Relaxed structures: HgZn3S4

In HgZn3S4, a fraction x of the S atoms was replaced by Te. Every composition used one cell of 8 atoms with 4 of these sites, and the atoms and the lattice relaxed.

HgZn3S4 (Cm), relaxed in AM05 (VASP):
{"group": "Cm", "cell": {"a": 14.421, "b": 3.873, "c": 6.739, "beta": 117.59}, "sites": [["Hg", "2a", 0.4962, 0.5, 0.6639], ["S", "2a", 0.0632, 0, 0.3796], ["S", "2a", 0.0738, 0.5, 0.9258], ["S", "2a", 0.3008, 0.5, 0.4695], ["S", "2a", 0.3147, 0, 0.9777], ["Zn", "2a", 0.2462, 0, 0.5818], ["Zn", "2a", 0.2552, 0.5, 0.0863], ["Zn", "2a", 0.4999, 0, 0.1652]]}

HgZn3S4 (Cm), relaxed in r2SCAN+D3(BJ) (our DFT code):
{"group": "Cm", "cell": {"a": 14.41, "b": 3.859, "c": 6.721, "beta": 117.44}, "sites": [["Hg", "2a", 0.4945, 0.5, 0.6637], ["S", "2a", 0.0632, 0, 0.3803], ["S", "2a", 0.075, 0.5, 0.9267], ["S", "2a", 0.3, 0.5, 0.4685], ["S", "2a", 0.3156, 0, 0.9777], ["Zn", "2a", 0.0005, 0.5, 0.1652], ["Zn", "2a", 0.2454, 0, 0.5819], ["Zn", "2a", 0.2558, 0.5, 0.0859]]}

HgZn3S4 (Cm), relaxed in rMS-RPBEl (VASP):
{"group": "Cm", "cell": {"a": 14.627, "b": 3.926, "c": 6.825, "beta": 117.61}, "sites": [["Hg", "2a", 0.0051, 0, 0.3371], ["S", "2a", 0.1848, 0.5, 0.0213], ["S", "2a", 0.1995, 0, 0.5301], ["S", "2a", 0.4263, 0, 0.0763], ["S", "2a", 0.437, 0.5, 0.6196], ["Zn", "2a", 0.2445, 0, 0.9136], ["Zn", "2a", 0.2539, 0.5, 0.417], ["Zn", "2a", 0.4991, 0, 0.8351]]}

HgZn3S4 (Cm), relaxed in WC (SIESTA):
{"group": "Cm", "cell": {"a": 14.274, "b": 3.863, "c": 6.719, "beta": 117.51}, "sites": [["Hg", "2a", 0.4971, 0.5, 0.669], ["S", "2a", 0.0611, 0, 0.379], ["S", "2a", 0.0744, 0.5, 0.9264], ["S", "2a", 0.3007, 0.5, 0.4689], ["S", "2a", 0.3144, 0, 0.9746], ["Zn", "2a", 0.0003, 0.5, 0.1655], ["Zn", "2a", 0.245, 0, 0.5789], ["Zn", "2a", 0.257, 0.5, 0.0876]]}

HgZn3TeS3 (Cm), relaxed in HSE06 (our DFT code):
{"group": "Cm", "cell": {"a": 15.016, "b": 4.043, "c": 7.004, "beta": 117.73}, "sites": [["Hg", "2a", 0.4968, 0.5, 0.3355], ["S", "2a", 0.0657, 0.5, 0.2184], ["S", "2a", 0.0681, 0, 0.7501], ["S", "2a", 0.3029, 0.5, 0.1345], ["Te", "2a", 0.3154, 0, 0.648], ["Zn", "2a", 0.0135, 0.5, 0.8462], ["Zn", "2a", 0.2419, 0.5, 0.388], ["Zn", "2a", 0.2456, 0, 0.9293]]}

HgZn3TeS3 (Cm), relaxed in PBEsol (our DFT code):
{"group": "Cm", "cell": {"a": 14.859, "b": 3.991, "c": 6.919, "beta": 117.7}, "sites": [["Hg", "2a", 0.4961, 0.5, 0.3355], ["S", "2a", 0.0663, 0.5, 0.218], ["S", "2a", 0.0685, 0, 0.7515], ["S", "2a", 0.3021, 0.5, 0.1335], ["Te", "2a", 0.3159, 0, 0.6485], ["Zn", "2a", 0.0137, 0.5, 0.8461], ["Zn", "2a", 0.2418, 0.5, 0.3877], ["Zn", "2a", 0.2456, 0, 0.9292]]}

HgZn3TeS3 (Cm), relaxed in r2SCAN (our DFT code):
{"group": "Cm", "cell": {"a": 14.97, "b": 4.02, "c": 6.971, "beta": 117.66}, "sites": [["Hg", "2a", 0.4956, 0.5, 0.3352], ["S", "2a", 0.0668, 0.5, 0.2179], ["S", "2a", 0.0687, 0, 0.7524], ["S", "2a", 0.3016, 0.5, 0.1329], ["Te", "2a", 0.316, 0, 0.6483], ["Zn", "2a", 0.0138, 0.5, 0.8466], ["Zn", "2a", 0.242, 0.5, 0.3881], ["Zn", "2a", 0.2455, 0, 0.9285]]}

HgZn3TeS3 (Cm), relaxed in r2SCAN+D3(BJ) (our DFT code):
{"group": "Cm", "cell": {"a": 14.892, "b": 3.997, "c": 6.93, "beta": 117.61}, "sites": [["Hg", "2a", 0.4952, 0.5, 0.3356], ["S", "2a", 0.0666, 0.5, 0.218], ["S", "2a", 0.069, 0, 0.7525], ["S", "2a", 0.3015, 0.5, 0.1326], ["Te", "2a", 0.3163, 0, 0.6484], ["Zn", "2a", 0.014, 0.5, 0.8466], ["Zn", "2a", 0.2417, 0.5, 0.3879], ["Zn", "2a", 0.2457, 0, 0.9284]]}

HgZn3TeS3 (Cm), relaxed in WC (SIESTA):
{"group": "Cm", "cell": {"a": 14.736, "b": 4.008, "c": 6.928, "beta": 117.8}, "sites": [["Hg", "2a", 0.4997, 0.5, 0.3419], ["S", "2a", 0.0644, 0.5, 0.218], ["S", "2a", 0.0672, 0, 0.7531], ["S", "2a", 0.3036, 0.5, 0.1313], ["Te", "2a", 0.314, 0, 0.6446], ["Zn", "2a", 0.0142, 0.5, 0.8487], ["Zn", "2a", 0.2413, 0.5, 0.3805], ["Zn", "2a", 0.2457, 0, 0.9319]]}

HgZn3Te2S2 (Cm), relaxed in HSE06 (our DFT code):
{"group": "Cm", "cell": {"a": 15.467, "b": 4.156, "c": 7.222, "beta": 117.63}, "sites": [["Hg", "2a", 0.0042, 0, 0.3509], ["S", "2a", 0.18, 0.5, 0.0176], ["S", "2a", 0.4417, 0.5, 0.6229], ["Te", "2a", 0.2028, 0, 0.5299], ["Te", "2a", 0.4227, 0, 0.0779], ["Zn", "2a", 0.0009, 0.5, 0.82], ["Zn", "2a", 0.2323, 0, 0.9257], ["Zn", "2a", 0.2653, 0.5, 0.4051]]}

HgZn3Te2S2 (Cm), relaxed in PBEsol (our DFT code):
{"group": "Cm", "cell": {"a": 15.302, "b": 4.104, "c": 7.13, "beta": 117.64}, "sites": [["Hg", "2a", 0.4947, 0.5, 0.6464], ["S", "2a", 0.0584, 0, 0.3754], ["S", "2a", 0.3209, 0, 0.9833], ["Te", "2a", 0.0784, 0.5, 0.9236], ["Te", "2a", 0.2955, 0.5, 0.4694], ["Zn", "2a", 0.2341, 0, 0.5972], ["Zn", "2a", 0.2687, 0.5, 0.0746], ["Zn", "2a", 0.4994, 0, 0.18]]}

HgZn3Te2S2 (Cm), relaxed in r2SCAN (our DFT code):
{"group": "Cm", "cell": {"a": 15.413, "b": 4.136, "c": 7.181, "beta": 117.46}, "sites": [["Hg", "2a", 0.0055, 0, 0.3526], ["S", "2a", 0.1791, 0.5, 0.0162], ["S", "2a", 0.4416, 0.5, 0.6251], ["Te", "2a", 0.2039, 0, 0.5295], ["Te", "2a", 0.4215, 0, 0.0773], ["Zn", "2a", 0.0006, 0.5, 0.8207], ["Zn", "2a", 0.2315, 0, 0.9248], ["Zn", "2a", 0.2661, 0.5, 0.4037]]}

HgZn3Te2S2 (Cm), relaxed in AM05 (VASP):
{"group": "Cm", "cell": {"a": 15.355, "b": 4.12, "c": 7.166, "beta": 117.69}, "sites": [["Hg", "2a", 0.4954, 0.5, 0.6482], ["S", "2a", 0.0585, 0, 0.3764], ["S", "2a", 0.3203, 0, 0.9825], ["Te", "2a", 0.0779, 0.5, 0.9242], ["Te", "2a", 0.2961, 0.5, 0.4688], ["Zn", "2a", 0.2346, 0, 0.5955], ["Zn", "2a", 0.268, 0.5, 0.0739], ["Zn", "2a", 0.4992, 0, 0.1805]]}

HgZn3Te2S2 (Cm), relaxed in r2SCAN+D3(BJ) (our DFT code):
{"group": "Cm", "cell": {"a": 15.326, "b": 4.111, "c": 7.129, "beta": 117.37}, "sites": [["Hg", "2a", 0.4936, 0.5, 0.6466], ["S", "2a", 0.0583, 0, 0.3743], ["S", "2a", 0.3214, 0, 0.9842], ["Te", "2a", 0.0791, 0.5, 0.9225], ["Te", "2a", 0.2954, 0.5, 0.4704], ["Zn", "2a", 0.2334, 0, 0.5974], ["Zn", "2a", 0.2692, 0.5, 0.0755], ["Zn", "2a", 0.4996, 0, 0.1791]]}

HgZn3Te2S2 (Cm), relaxed in rMS-RPBEl (VASP):
{"group": "Cm", "cell": {"a": 15.497, "b": 4.173, "c": 7.224, "beta": 117.51}, "sites": [["Hg", "2a", 0.0064, 0, 0.3442], ["S", "2a", 0.179, 0.5, 0.0193], ["S", "2a", 0.4423, 0.5, 0.621], ["Te", "2a", 0.2038, 0, 0.5332], ["Te", "2a", 0.4215, 0, 0.0771], ["Zn", "2a", 0.2313, 0, 0.9278], ["Zn", "2a", 0.2663, 0.5, 0.4087], ["Zn", "2a", 0.4994, 0, 0.8188]]}

HgZn3Te2S2 (Cm), relaxed in WC (SIESTA):
{"group": "Cm", "cell": {"a": 15.087, "b": 4.135, "c": 7.107, "beta": 117.7}, "sites": [["Hg", "2a", 0.4969, 0.5, 0.3603], ["S", "2a", 0.0584, 0, 0.7528], ["S", "2a", 0.3201, 0, 0.647], ["Te", "2a", 0.0759, 0.5, 0.2392], ["Te", "2a", 0.2949, 0.5, 0.1106], ["Zn", "2a", 0.2346, 0, 0.8606], ["Zn", "2a", 0.2697, 0.5, 0.4552], ["Zn", "2a", 0.4995, 0, 0.8243]]}

HgZn3Te3S (Cm), relaxed in PBEsol (our DFT code):
{"group": "Cm", "cell": {"a": 15.781, "b": 4.225, "c": 7.343, "beta": 117.71}, "sites": [["Hg", "2a", 0.4958, 0.5, 0.3441], ["S", "2a", 0.0625, 0, 0.74], ["Te", "2a", 0.072, 0.5, 0.2258], ["Te", "2a", 0.2982, 0.5, 0.1279], ["Te", "2a", 0.3212, 0, 0.6611], ["Zn", "2a", 0.0123, 0.5, 0.8267], ["Zn", "2a", 0.2311, 0, 0.8935], ["Zn", "2a", 0.2569, 0.5, 0.4309]]}

HgZn3Te3S (Cm), relaxed in r2SCAN (our DFT code):
{"group": "Cm", "cell": {"a": 15.92, "b": 4.258, "c": 7.405, "beta": 117.7}, "sites": [["Hg", "2a", 0.4954, 0.5, 0.3435], ["S", "2a", 0.0631, 0, 0.7418], ["Te", "2a", 0.0721, 0.5, 0.2265], ["Te", "2a", 0.2983, 0.5, 0.1276], ["Te", "2a", 0.321, 0, 0.6597], ["Zn", "2a", 0.0121, 0.5, 0.8276], ["Zn", "2a", 0.2313, 0, 0.8934], ["Zn", "2a", 0.2567, 0.5, 0.4298]]}

HgZn3Te3S (Cm), relaxed in r2SCAN+D3(BJ) (our DFT code):
{"group": "Cm", "cell": {"a": 15.834, "b": 4.23, "c": 7.353, "beta": 117.67}, "sites": [["Hg", "2a", 0.4947, 0.5, 0.343], ["S", "2a", 0.063, 0, 0.7416], ["Te", "2a", 0.0723, 0.5, 0.227], ["Te", "2a", 0.2978, 0.5, 0.127], ["Te", "2a", 0.3217, 0, 0.6607], ["Zn", "2a", 0.0125, 0.5, 0.8278], ["Zn", "2a", 0.2311, 0, 0.8922], ["Zn", "2a", 0.2568, 0.5, 0.4306]]}

HgZn3Te3S (Cm), relaxed in WC (SIESTA):
{"group": "Cm", "cell": {"a": 15.611, "b": 4.243, "c": 7.35, "beta": 117.76}, "sites": [["Hg", "2a", 0.4983, 0.5, 0.3517], ["S", "2a", 0.0607, 0, 0.7413], ["Te", "2a", 0.0705, 0.5, 0.2273], ["Te", "2a", 0.2983, 0.5, 0.1236], ["Te", "2a", 0.3205, 0, 0.6575], ["Zn", "2a", 0.0136, 0.5, 0.8301], ["Zn", "2a", 0.2303, 0, 0.8907], ["Zn", "2a", 0.2578, 0.5, 0.4278]]}

HgZn3Te4 (Cm), relaxed in HSE06 (our DFT code):
{"group": "Cm", "cell": {"a": 16.385, "b": 4.408, "c": 7.638, "beta": 117.65}, "sites": [["Hg", "2a", 0.4978, 0.5, 0.665], ["Te", "2a", 0.063, 0, 0.3841], ["Te", "2a", 0.0701, 0.5, 0.916], ["Te", "2a", 0.3048, 0.5, 0.4734], ["Te", "2a", 0.3138, 0, 0.9785], ["Zn", "2a", 0.2473, 0, 0.5822], ["Zn", "2a", 0.2536, 0.5, 0.0858], ["Zn", "2a", 0.4994, 0, 0.165]]}

HgZn3Te4 (Cm), relaxed in WC (SIESTA):
{"group": "Cm", "cell": {"a": 16.072, "b": 4.368, "c": 7.578, "beta": 117.98}, "sites": [["Hg", "2a", 0.4985, 0.5, 0.3306], ["Te", "2a", 0.1885, 0.5, 0.0254], ["Te", "2a", 0.1947, 0, 0.5264], ["Te", "2a", 0.4303, 0, 0.0815], ["Te", "2a", 0.4386, 0.5, 0.6187], ["Zn", "2a", 0.0017, 0.5, 0.835], ["Zn", "2a", 0.2452, 0, 0.9118], ["Zn", "2a", 0.2525, 0.5, 0.4206]]}
